Relaxed structures: Au

In pure Au, every Au atom was replaced by Pd or Ag. Each began in the structure of Au, and the atoms and the lattice relaxed within its symmetry.

Au (Fm-3m), relaxed in PBEsol (GPAW):
{"group": "Fm-3m", "cell": {"a": 4.103}, "sites": [["Au", "4a", 0, 0, 0]]}

Au (Fm-3m), relaxed in PBE+D3 (Quantum ESPRESSO):
{"group": "Fm-3m", "cell": {"a": 4.096}, "sites": [["Au", "4a", 0, 0, 0]]}

Ag (Fm-3m), relaxed in PBE+D3 (Quantum ESPRESSO):
{"group": "Fm-3m", "cell": {"a": 4.073}, "sites": [["Ag", "4a", 0, 0, 0]]}
